Trigonal WSi7C8 from first principles

This crystal was built from MoSi7C8 (P3m1; itself made from SiC by substitution) by replacing Mo by W.

r2SCAN: meta-GGA DFT (VASP), gave the structure
PBEsol: plane-wave DFT (GPAW), relaxed for itself
PET-OMat-S: machine-learned potential, relaxed for itself

Computing times, on virtual CPUs of a shared Intel Xeon server
Method | k-points | One run
r2SCAN (VASP) | 13×13×2 | not given
r2SCAN (GPAW) | 13×13×2 | 2.6 min on 8 CPUs
PBEsol (GPAW) | 13×13×2 | 1.8 min on 6 CPUs
M11-L (VASP) | 13×13×2 | not given
TPSS (VASP) | 13×13×2 | not given
HSE06 (VASP) | 12×12×2 | not given
PET-OMat-S | n/a | under 1 s on 1 CPU
One run is the wall time to compute the 16-atom cell from scratch, at fixed geometry with those k-points, plus any analysis of its bands, orbitals and charges, which differs between methods. HSE06 (VASP) takes its exact exchange from every second k-point along each axis.

The formation energy's elemental references include diamond-cubic C. The density of states is a broadened average over interpolated bands, and can be 20% or more from the value at the Fermi level itself.

The crystal is trigonal (P3m1). Its primitive cell in POSCAR format:
WSi7C8
1.0
3.0858 0 0
-1.5429 2.6724 0
0 0 20.6708
C Si W
8 7 1
Direct
0.6667 0.3333 0.3422
0 0 0.2201
0 0 0.855
0.3333 0.6667 0.5853
0.6667 0.3333 0.977
0.3333 0.6667 0.0985
0.6667 0.3333 0.7064
0 0 0.4637
0.6667 0.3333 0.8848
0.6667 0.3333 0.615
0.3333 0.6667 0.0069
0 0 0.372
0.6667 0.3333 0.2503
0.3333 0.6667 0.4936
0 0 0.1285
0 0 0.7526

Method | Formation energy (eV/atom) | Volume per atom (Å³) | Bulk modulus (GPa) | Density of states within 0.4 eV of E_F (states/eV per atom)
r2SCAN | −0.205 | 10.65 | n/a | 0.12
PBEsol | −0.104 | 10.68 | n/a | 0.12
PET-OMat-S | −0.122 | 10.79 | 212 | n/a

It has no band gap in r2SCAN, and the states at the Fermi level are mainly W d. It has none in HSE06 either. The tight-binding model GFN1-xTB disagrees on the volume per atom, giving 11.58 Å³.

At 0 K, PET-OMat-S finds no imaginary vibration in a supercell of 64 atoms.